Relaxed structures from a DFT study of Mo on Pb's site in PbTiO3 (P4mm)

They can include metastable forms and reference structures, such as a clean host or a free molecule. Learned potentials proposed many of the starting structures, and made any amorphous part.

A periodic cell (MoO36Pb11Ti12, charge +4), relaxed in DD-RSH-CAM:
60
Lattice="7.6846 -3.8423 4.4826 3.8423 7.6846 -4.4826 -3.8423 7.6846 4.4826" pbc="T T T"
Mo 3.762 7.734 -3.448
O 3.759 5.952 -2.852
Ti 5.893 5.701 -2.422
O 5.783 5.763 -0.712
O 1.971 2.043 -0.601
O 1.739 5.674 -0.63
O 1.804 9.662 -0.483
Pb 7.517 3.847 0.051
Pb 3.818 3.929 0.076
Pb -0.041 4.005 0.138
Pb 3.756 11.418 0.078
Pb -0.071 7.704 0.19
Pb 3.823 7.693 0.248
Pb 7.571 7.765 0.154
O 5.744 0.023 1.616
O 1.733 0.062 1.583
O 7.649 1.992 1.624
O 5.715 3.87 1.627
O 5.722 7.688 1.647
O -0.078 1.808 1.734
O 3.789 1.925 1.668
O 9.681 3.905 1.707
O 3.748 5.785 1.744
O 7.666 5.757 1.74
O -0.058 9.634 1.712
O 3.789 9.609 1.659
O 1.865 11.562 1.684
O 1.829 3.891 1.777
O -0.02 5.765 1.751
O 1.858 7.673 1.792
Ti 9.435 1.843 2.145
Ti 5.729 1.903 2.086
Ti 1.849 9.634 2.125
Ti 5.743 9.691 2.142
Ti 1.992 2.068 2.15
Ti 1.871 5.814 2.225
Ti 5.716 5.757 2.152
Ti 9.435 5.897 2.292
O 1.977 1.892 3.846
O 5.777 1.903 3.796
O 5.62 9.562 3.832
O 1.897 9.71 3.847
O 5.756 5.8 3.854
O -1.902 5.77 3.982
O 1.879 5.811 4.035
Pb 3.937 7.811 4.432
Pb -0.129 7.876 4.442
Pb 3.974 3.74 4.628
Pb 7.6 7.663 4.568
Ti 1.956 5.815 5.904
O 1.863 3.892 6.086
O 3.8 5.808 6.106
O 3.829 1.896 6.182
O 5.755 3.85 6.238
O 0.008 5.835 6.179
O 5.732 7.73 6.155
O 5.761 -0.002 6.308
Ti 5.696 5.777 6.668
Ti 5.718 1.957 6.771
O 3.624 4.03 8.371

A periodic cell (MoO36Pb11Ti12, charge +3, net moment 1 μB), relaxed in DD-RSH-CAM:
60
Lattice="7.6846 -3.8423 4.4826 3.8423 7.6846 -4.4826 -3.8423 7.6846 4.4826" pbc="T T T"
Mo 3.756 7.739 -3.563
O 3.787 5.897 -2.829
Ti 5.85 5.722 -2.404
O 5.795 5.76 -0.696
O 1.971 2.032 -0.646
O 1.778 5.66 -0.623
O 1.823 9.646 -0.494
Pb 7.57 3.827 0.077
Pb -0.005 3.944 0.148
Pb 3.823 3.883 0.088
Pb 7.601 7.731 0.146
Pb 3.732 11.431 0.076
Pb -0.06 11.552 0.094
Pb -0.052 7.697 0.166
Pb 3.831 7.677 0.213
O 1.785 0.043 1.596
O 5.748 0 1.614
O 7.669 1.966 1.61
O 5.737 3.852 1.621
O 5.738 7.674 1.623
O 3.797 9.596 1.638
O 3.796 1.918 1.658
O 9.657 3.878 1.736
O -0.007 5.747 1.72
O 7.684 5.746 1.714
O 3.764 5.766 1.731
O -0.046 9.618 1.69
O 1.875 11.554 1.672
O -0.059 1.829 1.755
O 1.845 3.867 1.754
O 1.87 7.655 1.764
Ti 5.742 1.884 2.072
Ti 5.739 5.748 2.13
Ti 1.858 9.625 2.114
Ti 5.748 9.675 2.098
Ti 9.495 1.861 2.151
Ti 1.967 2.01 2.16
Ti 1.885 5.796 2.194
Ti 9.479 5.851 2.281
O 5.78 1.893 3.78
O 5.771 5.782 3.83
O 5.638 9.547 3.789
O 1.914 9.695 3.831
O 1.983 1.869 3.858
O -1.906 5.759 3.922
O 1.88 5.8 4.004
Pb 3.956 7.812 4.438
Pb -0.185 7.837 4.466
Pb 3.976 3.733 4.589
Ti 1.948 5.801 5.872
O 1.867 3.878 6.045
O 3.838 1.885 6.136
O 0 5.812 6.138
O 3.808 5.796 6.05
O 5.741 7.721 6.128
O 5.764 3.837 6.185
O 5.766 -0.02 6.267
Ti 5.708 5.773 6.622
Ti 5.729 1.935 6.712
O 3.59 4.063 8.264

A periodic cell (MoO36Pb11Ti12, charge +2, net moment 2 μB), relaxed in HSE06:
60
Lattice="7.6846 -3.8423 4.4826 3.8423 7.6846 -4.4826 -3.8423 7.6846 4.4826" pbc="T T T"
Mo 3.56 7.68 -3.881
O 3.761 5.913 -2.873
Ti 5.78 5.768 -2.388
O 5.708 5.863 -0.669
O 1.893 1.921 -0.634
O 1.886 5.705 -0.576
O 1.902 9.684 -0.581
Pb 0.008 3.842 0.093
Pb 3.837 3.846 0.109
Pb 7.589 3.836 0.114
Pb 0.006 7.7 0.135
Pb 7.609 7.743 0.113
Pb 0.006 11.532 0.117
Pb 3.837 11.538 0.132
Pb 3.88 7.745 0.191
O 1.619 -0.014 1.403
O -0.081 1.77 1.598
O 3.804 1.8 1.672
O 7.691 1.962 1.659
O 1.869 3.794 1.681
O 5.713 3.83 1.656
O 9.636 3.848 1.706
O 7.679 5.726 1.671
O -0.004 5.762 1.678
O 3.836 5.761 1.685
O 1.926 7.705 1.708
O 0.004 9.608 1.693
O 1.839 11.579 1.706
O 5.838 -0.056 1.756
O 5.789 7.742 1.772
O 3.876 9.684 1.785
Ti 1.917 1.906 2.042
Ti 5.748 1.88 2.121
Ti 1.913 5.783 2.118
Ti 5.743 5.781 2.145
Ti 9.533 1.842 2.187
Ti 9.531 5.853 2.183
Ti 1.938 9.61 2.168
Ti 5.884 9.733 2.184
O 1.899 1.793 3.759
O 5.757 1.925 3.832
O -1.944 5.756 3.841
O 1.928 5.807 3.837
O 6.219 -2.41 3.859
O 5.762 5.736 3.856
O 1.901 9.599 3.892
O 6.215 10.115 3.871
Pb 3.925 3.841 4.481
Pb 0.012 7.623 4.557
Pb 3.784 7.627 4.596
O 1.944 3.857 6.006
O 3.846 1.929 6.053
O 5.766 3.838 6.131
O 3.866 5.749 6.054
O 5.767 -0.013 6.158
O -0.01 5.816 6.239
O 5.766 7.7 6.172
Ti 5.78 1.948 6.616
Ti 2.068 5.661 6.649
Ti 5.793 5.733 6.625

A periodic cell (MoO36Pb11Ti12, charge +2, net moment 2 μB), relaxed in DD-RSH-CAM:
60
Lattice="7.6846 -3.8423 4.4826 3.8423 7.6846 -4.4826 -3.8423 7.6846 4.4826" pbc="T T T"
Mo 3.559 7.681 -3.877
O 3.755 5.918 -2.875
Ti 5.776 5.768 -2.395
O 5.709 5.86 -0.691
O 1.893 1.914 -0.644
O 1.884 5.704 -0.591
O 1.899 9.685 -0.597
Pb 3.839 3.848 0.12
Pb 7.581 3.833 0.136
Pb 0.012 3.85 0.107
Pb 7.603 7.752 0.133
Pb 0.009 11.524 0.13
Pb 3.841 11.536 0.147
Pb 0.009 7.7 0.15
Pb 3.884 7.749 0.204
O 1.618 -0.015 1.411
O -0.085 1.764 1.595
O 3.806 1.806 1.663
O 7.686 1.958 1.667
O 1.871 3.794 1.671
O 5.714 3.831 1.657
O 9.638 3.848 1.703
O 7.676 5.73 1.68
O -0.001 5.764 1.676
O 3.839 5.764 1.681
O 1.929 7.707 1.707
O 0.005 9.607 1.692
O 1.84 11.578 1.698
O 5.835 -0.059 1.754
O 5.791 7.745 1.767
O 3.877 9.686 1.779
Ti 1.916 1.903 2.031
Ti 5.745 1.878 2.122
Ti 1.916 5.784 2.112
Ti 5.742 5.782 2.148
Ti 9.531 1.841 2.183
Ti 9.53 5.854 2.179
Ti 1.938 9.612 2.164
Ti 5.886 9.738 2.192
O 1.905 1.792 3.736
O 5.745 1.924 3.821
O 5.752 5.736 3.847
O -1.943 5.763 3.83
O 1.935 5.806 3.818
O 6.219 -2.41 3.854
O 1.905 9.605 3.875
O 6.212 10.113 3.868
Pb 3.933 3.841 4.498
Pb 0.017 7.616 4.569
Pb 3.777 7.619 4.617
O 1.947 3.857 6.02
O 3.846 1.932 6.064
O 5.769 3.838 6.13
O 3.865 5.748 6.064
O 5.767 -0.01 6.164
O -0.014 5.809 6.23
O 5.765 7.697 6.18
Ti 5.782 1.947 6.616
Ti 5.792 5.733 6.627
Ti 2.07 5.657 6.656
